Computed properties of Ta5C3 (P63/mcm)

This crystal was derived from Ta5Si3 (I4/mcm) by relaxing it anew from a structure of space group P63/mcm, then replacing Si by C.

PBEsol: plane-wave DFT, gave the structure
PET-OMat-S: machine-learned potential, relaxed for itself

Computing times, on virtual CPUs of a shared Intel Xeon (Granite Rapids) server
Method | k-points | One run
PBEsol | 5×5×6 | 63 s on 1 CPU
r2SCAN | 5×5×6 | 28 s on 1 CPU
PET-OMat-S | n/a | under 1 s on 1 CPU
One run is the wall time to compute the 16-atom cell from scratch, at fixed geometry with those k-points, plus any analysis of its bands, orbitals and charges, which differs between methods.

A machine-learned potential finds that this structure, once disturbed, distorts and gains at least 123 meV per atom. The density of states is a broadened average over interpolated bands, and can be 20% or more from the value at the Fermi level itself. The formation energy's elemental references include diamond-cubic C.

The crystal is hexagonal, P63/mcm (No. 193), with a = 6.688 Å, c = 5.072 Å. Its sites are C 6g (0, 0.6152, 1/4); Ta 6g (0, 0.2532, 1/4), 4d (1/3, 2/3, 0).

Property | Method and value
Formation energy (eV/atom) | PBEsol gives 0.043, PET-OMat-S gives 0.091
Volume per atom (Å³) | PBEsol gives 12.28, PET-OMat-S gives 12.66
Density of states within 0.4 eV of E_F (states/eV per atom) | PBEsol gives 0.51
Highest phonon at Γ (cm⁻¹) | PBEsol gives 556, PET-OMat-S gives 541

It has no band gap in PBEsol, and the states at the Fermi level are mainly Ta d.

At 0 K, PBEsol finds it unstable, with imaginary vibration at the zone centre (down to 242i cm⁻¹). In PBEsol it is unstable against its elements.